Relaxed structures: MgZnO2

A uniaxial stress strained MgZnO2 along [0001]. Positive strain is tensile. The atoms and the rest of the lattice relaxed, so that the only stress is the imposed one.

MgZnO2 (P3m1), relaxed in PBEsol (VASP):
{"group": "P3m1", "cell": {"a": 3.265, "c": 20.547}, "sites": [["Mg", "1a", 0, 0, 0.1275], ["Mg", "1a", 0, 0, 0.3769], ["Mg", "1c", "2/3", "1/3", 0.0024], ["Mg", "1c", "2/3", "1/3", 0.7527], ["O", "1a", 0, 0, 0.031], ["O", "1a", 0, 0, 0.2801], ["O", "1a", 0, 0, 0.5293], ["O", "1a", 0, 0, 0.7795], ["O", "1c", "2/3", "1/3", 0.154], ["O", "1c", "2/3", "1/3", 0.4038], ["O", "1c", "2/3", "1/3", 0.6558], ["O", "1c", "2/3", "1/3", 0.9057], ["Zn", "1a", 0, 0, 0.6262], ["Zn", "1a", 0, 0, 0.8759], ["Zn", "1c", "2/3", "1/3", 0.2504], ["Zn", "1c", "2/3", "1/3", 0.5003]]}

MgZnO2 (P3m1), -1.5% uniaxial strain along [0001], relaxed in PBEsol (VASP):
{"group": "P3m1", "cell": {"a": 3.281, "c": 20.239}, "sites": [["Mg", "1a", 0, 0, 0.1281], ["Mg", "1a", 0, 0, 0.3775], ["Mg", "1c", "2/3", "1/3", 0.0031], ["Mg", "1c", "2/3", "1/3", 0.7534], ["O", "1a", 0, 0, 0.0304], ["O", "1a", 0, 0, 0.2793], ["O", "1a", 0, 0, 0.5285], ["O", "1a", 0, 0, 0.7789], ["O", "1c", "2/3", "1/3", 0.1532], ["O", "1c", "2/3", "1/3", 0.403], ["O", "1c", "2/3", "1/3", 0.6552], ["O", "1c", "2/3", "1/3", 0.905], ["Zn", "1a", 0, 0, 0.6269], ["Zn", "1a", 0, 0, 0.8767], ["Zn", "1c", "2/3", "1/3", 0.251], ["Zn", "1c", "2/3", "1/3", 0.501]]}

MgZnO2 (P3m1), -0.75% uniaxial strain along [0001], relaxed in PBEsol (VASP):
{"group": "P3m1", "cell": {"a": 3.273, "c": 20.393}, "sites": [["Mg", "1a", 0, 0, 0.1278], ["Mg", "1a", 0, 0, 0.3772], ["Mg", "1c", "2/3", "1/3", 0.0028], ["Mg", "1c", "2/3", "1/3", 0.753], ["O", "1a", 0, 0, 0.0307], ["O", "1a", 0, 0, 0.2798], ["O", "1a", 0, 0, 0.5289], ["O", "1a", 0, 0, 0.7792], ["O", "1c", "2/3", "1/3", 0.1536], ["O", "1c", "2/3", "1/3", 0.4034], ["O", "1c", "2/3", "1/3", 0.6555], ["O", "1c", "2/3", "1/3", 0.9054], ["Zn", "1a", 0, 0, 0.6266], ["Zn", "1a", 0, 0, 0.8763], ["Zn", "1c", "2/3", "1/3", 0.2507], ["Zn", "1c", "2/3", "1/3", 0.5007]]}

MgZnO2 (P3m1), +0.75% uniaxial strain along [0001], relaxed in PBEsol (VASP):
{"group": "P3m1", "cell": {"a": 3.258, "c": 20.702}, "sites": [["Mg", "1a", 0, 0, 0.1271], ["Mg", "1a", 0, 0, 0.3767], ["Mg", "1c", "2/3", "1/3", 0.0021], ["Mg", "1c", "2/3", "1/3", 0.7523], ["O", "1a", 0, 0, 0.0312], ["O", "1a", 0, 0, 0.2805], ["O", "1a", 0, 0, 0.5297], ["O", "1a", 0, 0, 0.7798], ["O", "1c", "2/3", "1/3", 0.1543], ["O", "1c", "2/3", "1/3", 0.4042], ["O", "1c", "2/3", "1/3", 0.6561], ["O", "1c", "2/3", "1/3", 0.906], ["Zn", "1a", 0, 0, 0.6258], ["Zn", "1a", 0, 0, 0.8755], ["Zn", "1c", "2/3", "1/3", 0.25], ["Zn", "1c", "2/3", "1/3", 0.5]]}

MgZnO2 (P3m1), +1.5% uniaxial strain along [0001], relaxed in PBEsol (VASP):
{"group": "P3m1", "cell": {"a": 3.25, "c": 20.856}, "sites": [["Mg", "1a", 0, 0, 0.1268], ["Mg", "1a", 0, 0, 0.3764], ["Mg", "1c", "2/3", "1/3", 0.0018], ["Mg", "1c", "2/3", "1/3", 0.752], ["O", "1a", 0, 0, 0.0315], ["O", "1a", 0, 0, 0.2808], ["O", "1a", 0, 0, 0.53], ["O", "1a", 0, 0, 0.7801], ["O", "1c", "2/3", "1/3", 0.1546], ["O", "1c", "2/3", "1/3", 0.4045], ["O", "1c", "2/3", "1/3", 0.6564], ["O", "1c", "2/3", "1/3", 0.9063], ["Zn", "1a", 0, 0, 0.6255], ["Zn", "1a", 0, 0, 0.8752], ["Zn", "1c", "2/3", "1/3", 0.2497], ["Zn", "1c", "2/3", "1/3", 0.4997]]}

MgZnO2 (P3m1), +1.5% uniaxial strain along [0001], other dimensions held, relaxed in PBEsol (VASP):
{"group": "P3m1", "cell": {"a": 3.265, "c": 20.856}, "sites": [["Mg", "1a", 0, 0, 0.127], ["Mg", "1a", 0, 0, 0.3766], ["Mg", "1c", "2/3", "1/3", 0.0019], ["Mg", "1c", "2/3", "1/3", 0.7522], ["O", "1a", 0, 0, 0.0314], ["O", "1a", 0, 0, 0.2807], ["O", "1a", 0, 0, 0.5298], ["O", "1a", 0, 0, 0.7799], ["O", "1c", "2/3", "1/3", 0.1545], ["O", "1c", "2/3", "1/3", 0.4044], ["O", "1c", "2/3", "1/3", 0.6562], ["O", "1c", "2/3", "1/3", 0.9061], ["Zn", "1a", 0, 0, 0.6256], ["Zn", "1a", 0, 0, 0.8753], ["Zn", "1c", "2/3", "1/3", 0.2499], ["Zn", "1c", "2/3", "1/3", 0.4999]]}
